Relaxed structures: MoO3

The amount of Se in MoO3 was varied, by putting it in place of one Mo atom in cells of 32 and 16 atoms. In each cell the atoms and the lattice relaxed.

MoO3 (P21/m), relaxed in vdW-DF2 (SIESTA):
{"group": "P2_1/m", "cell": {"a": 4.016, "b": 3.738, "c": 7.527, "beta": 102.77}, "sites": [["Mo", "2e", 0.1666, 0.75, 0.2096], ["O", "2e", 0.0543, 0.25, 0.1317], ["O", "2e", 0.2231, 0.75, 0.4429], ["O", "2e", 0.4055, 0.25, 0.8224]]}

Se substituting for Mo in MoO3 (P21/m), 12.5% Se, relaxed in r2SCAN+rVV10 (our DFT code) (doubtful):
32
Lattice="0 -7.1722 0 2.3019 3.5861 7.0234 -7.9434 3.5861 -0.0123" pbc="T T T"
O -4 -2.665 0.896
O -4 0.872 0.896
O 0.033 -6.05 0.964
O 0.033 -2.916 0.964
O -5.853 -0.897 1.222
O -1.851 -0.897 1.238
O -5.959 2.69 1.224
O -2.002 -4.483 1.31
Mo -3.68 -4.483 1.495
Mo -3.599 -0.897 1.452
Mo 0.279 -0.897 1.458
Se 0.54 -4.483 1.677
O -3.772 -0.897 3.108
O 0.152 -0.897 3.12
O 0.096 -4.483 3.196
O -3.912 2.69 3.159
O -1.829 -2.65 3.873
O -5.797 0.722 3.856
O -1.829 0.856 3.873
O -5.797 4.657 3.856
Mo -5.971 0.888 5.508
Mo -2.013 0.888 5.531
Mo -5.971 4.491 5.508
Mo -2.013 4.492 5.531
O 0.248 -2.69 5.745
O -3.738 0.857 5.736
O 0.248 0.897 5.745
O -3.738 4.523 5.736
O -5.603 2.69 5.819
O -1.646 -0.897 6.133
O -1.664 2.69 6.085
O -5.654 6.276 6.262

Se substituting for Mo in MoO3 (P21/m), 12.5% Se, relaxed in rVV10 (our DFT code):
32
Lattice="0 -7.2693 0 2.332 3.6347 7.1572 -8.0378 3.6347 -0.0155" pbc="T T T"
O -4.045 -2.699 0.924
O -4.045 0.881 0.924
O 0.008 -6.179 0.969
O 0.008 -2.908 0.969
O -5.938 -0.909 1.215
O -6.009 2.726 1.249
O -2.022 -4.543 1.321
O -1.872 -0.909 1.268
Mo -3.724 -4.543 1.524
Mo -3.633 -0.909 1.484
Mo 0.298 -0.909 1.486
Se 0.528 -4.543 1.707
O -3.819 -0.909 3.162
O 0.162 -0.909 3.171
O -3.945 2.726 3.211
O 0.095 -4.543 3.262
O -5.858 0.735 3.939
O -5.858 4.717 3.939
O -1.849 -2.69 3.954
O -1.849 0.872 3.954
Mo -6.038 0.9 5.616
Mo -2.031 0.901 5.635
Mo -6.038 4.552 5.616
Mo -2.031 4.551 5.635
O -3.777 0.876 5.844
O -3.777 4.576 5.844
O 0.253 -2.731 5.851
O 0.253 0.913 5.851
O -5.679 2.726 5.941
O -1.666 -0.909 6.24
O -1.682 2.726 6.197
O -5.714 6.361 6.367

Se substituting for Mo in MoO3 (P21/m), 12.5% Se, relaxed in vdW-DF2 (SIESTA):
32
Lattice="0 -7.3774 0 2.4285 3.6887 7.3707 -8.2661 3.6887 -0.0503" pbc="T T T"
O -0.051 -6.395 0.928
O -0.051 -2.827 0.928
O -4.149 -2.73 0.942
O -4.149 0.885 0.942
O -6.1 -0.922 1.165
O -1.918 -0.922 1.299
O -6.148 2.767 1.251
O -2.103 -4.611 1.362
Mo -3.684 -0.922 1.515
Mo 0.356 -0.922 1.51
Mo -3.833 -4.611 1.55
Se 0.559 -4.611 1.754
O -3.899 -0.922 3.22
O 0.185 -0.922 3.229
O -4.066 2.767 3.262
O 0.144 -4.611 3.378
O -1.874 -2.737 4.09
O -6 0.756 4.066
O -1.874 0.893 4.09
O -6 4.777 4.066
Mo -6.211 0.917 5.771
Mo -2.08 0.916 5.799
Mo -6.211 4.616 5.771
Mo -2.08 4.617 5.799
O 0.29 -2.769 6.022
O -3.843 0.903 5.998
O 0.29 0.925 6.022
O -3.843 4.63 5.998
O -5.823 2.767 6.127
O -1.702 -0.922 6.415
O -1.697 2.767 6.367
O -5.837 6.455 6.49

Se substituting for Mo in MoO3 (P21/m), 25% Se, relaxed in r2SCAN+rVV10 (our DFT code):
16
Lattice="-4.0776 3.4536 0.0089 -4.0776 -3.4536 0.0089 2.3318 0 7.2712" pbc="T T T"
O -4.143 -2.281 1.009
O -4.143 0.554 1.009
O -1.954 -0.863 1.053
O -6.35 -0.863 1.527
Mo -3.947 2.59 1.557
Se -3.457 -0.863 1.704
O -0.209 -0.863 3.184
O -3.626 -0.863 3.279
O -5.984 0.524 4.091
O -1.906 1.203 4.082
Mo -2.071 -2.606 5.709
Mo -2.071 0.879 5.709
O -3.774 0.698 5.933
O 0.304 1.029 5.924
O -1.473 -0.863 5.952
O -1.786 2.59 6.589

Se substituting for Mo in MoO3 (P21/m), 25% Se, relaxed in rVV10 (our DFT code):
16
Lattice="-4.127 3.5005 0.0049 -4.127 -3.5005 0.0049 2.3673 0 7.395" pbc="T T T"
O -4.213 -2.329 1.025
O -1.973 -0.875 1.043
O -4.213 0.579 1.025
O -6.422 -0.875 1.555
Mo -3.994 2.625 1.585
Se -3.496 -0.875 1.74
O -0.22 -0.875 3.237
O -3.657 -0.875 3.347
O -1.915 1.218 4.149
O -6.042 0.533 4.154
Mo -2.085 -2.643 5.8
Mo -2.085 0.893 5.8
O -1.496 -0.875 6.05
O -3.81 0.716 6.023
O 0.317 1.034 6.018
O -1.792 2.625 6.689

Se substituting for Mo in MoO3 (P21/m), 25% Se, relaxed in vdW-DF2 (SIESTA):
16
Lattice="-4.2543 3.5525 -0.0143 -4.2543 -3.5525 -0.0143 2.4749 0 7.583" pbc="T T T"
O -4.387 -2.424 1.006
O -2.009 -0.888 0.98
O -4.387 0.647 1.006
O -6.625 -0.888 1.585
Mo -4.099 2.664 1.6
Se -3.561 -0.888 1.774
O -0.245 -0.888 3.294
O -3.731 -0.888 3.439
O -6.196 0.539 4.252
O -1.942 1.237 4.266
Mo -2.134 -2.676 5.944
Mo -2.134 0.9 5.944
O -1.506 -0.888 6.196
O -3.875 0.71 6.151
O 0.379 1.066 6.166
O -1.817 2.664 6.83
